Relaxed structures: La2Rh3AuGa4

One point defect at a time was put into La2Rh3AuGa4: Ga vacancy (site 1 of 3); Rh vacancy (4-fold site). The perfect cell has 30 atoms. Its lattice was held, and the atoms relaxed.

A neutral Ga vacancy (site 1 of 3) in La2Rh3AuGa4 (P-4m2), 30-atom cell, relaxed in r2SCAN:
{"group": "C222", "cell": {"a": 6.104, "b": 18.313, "c": 10.354}, "sites": [["Au", "2b", 0, 0.5, 0], ["Au", "4g", 0, 0.1664, 0], ["Ga", "2d", 0, 0, 0.5], ["Ga", "4h", 0, 0.1556, 0.5], ["Ga", "4h", 0, 0.3362, 0.5], ["Ga", "4k", 0.25, 0.25, 0.1391], ["Ga", "8l", 0.2487, 0.0834, 0.8553], ["La", "4k", 0.25, 0.25, 0.7399], ["La", "8l", 0.2483, 0.4179, 0.2538], ["Rh", "2a", 0, 0, 0], ["Rh", "4g", 0, 0.3349, 0], ["Rh", "4k", 0.25, 0.25, 0.3867], ["Rh", "8l", 0.1813, 0.4415, 0.6037]]}

A neutral Ga vacancy (site 1 of 3) in La2Rh3AuGa4 (P-4m2), 30-atom cell, relaxed in PBEsol:
{"group": "C222", "cell": {"a": 5.917, "b": 17.752, "c": 10.697}, "sites": [["Au", "2b", 0, 0.5, 0], ["Au", "4g", 0, 0.1649, 0], ["Ga", "2d", 0, 0, 0.5], ["Ga", "4h", 0, 0.1576, 0.5], ["Ga", "4h", 0, 0.3324, 0.5], ["Ga", "4k", 0.25, 0.25, 0.1374], ["Ga", "8l", 0.2494, 0.4173, 0.8527], ["La", "4k", 0.25, 0.25, 0.7377], ["La", "8l", 0.2498, 0.0828, 0.2589], ["Rh", "2a", 0, 0, 0], ["Rh", "4g", 0, 0.3353, 0], ["Rh", "4k", 0.25, 0.25, 0.3751], ["Rh", "8l", 0.1775, 0.441, 0.6044]]}

A neutral Rh vacancy (4-fold site) in La2Rh3AuGa4 (P-4m2), 30-atom cell, relaxed in r2SCAN:
{"group": "C222", "cell": {"a": 6.104, "b": 18.313, "c": 10.354}, "sites": [["Au", "2b", 0, 0.5, 0], ["Au", "4g", 0, 0.1767, 0], ["Ga", "2c", 0, 0.5, 0.5], ["Ga", "2d", 0, 0, 0.5], ["Ga", "4h", 0, 0.1579, 0.5], ["Ga", "4h", 0, 0.3437, 0.5], ["Ga", "4k", 0.25, 0.25, 0.1477], ["Ga", "8l", 0.2417, 0.0869, 0.8794], ["La", "4k", 0.25, 0.25, 0.7326], ["La", "8l", 0.2441, 0.4168, 0.2452], ["Rh", "4g", 0, 0.3326, 0], ["Rh", "4k", 0.25, 0.25, 0.3925], ["Rh", "8l", 0.2449, 0.0775, 0.6387]]}

A neutral Rh vacancy (4-fold site) in La2Rh3AuGa4 (P-4m2), 30-atom cell, relaxed in PBEsol:
{"group": "C222", "cell": {"a": 5.917, "b": 17.752, "c": 10.697}, "sites": [["Au", "2b", 0, 0.5, 0], ["Au", "4g", 0, 0.1743, 0], ["Ga", "2c", 0, 0.5, 0.5], ["Ga", "2d", 0, 0, 0.5], ["Ga", "4h", 0, 0.16, 0.5], ["Ga", "4h", 0, 0.3414, 0.5], ["Ga", "4k", 0.25, 0.25, 0.1462], ["Ga", "8l", 0.2411, 0.0854, 0.8744], ["La", "4k", 0.25, 0.25, 0.7311], ["La", "8l", 0.2387, 0.4164, 0.2519], ["Rh", "4g", 0, 0.3331, 0], ["Rh", "4k", 0.25, 0.25, 0.3827], ["Rh", "8l", 0.2443, 0.0792, 0.6411]]}
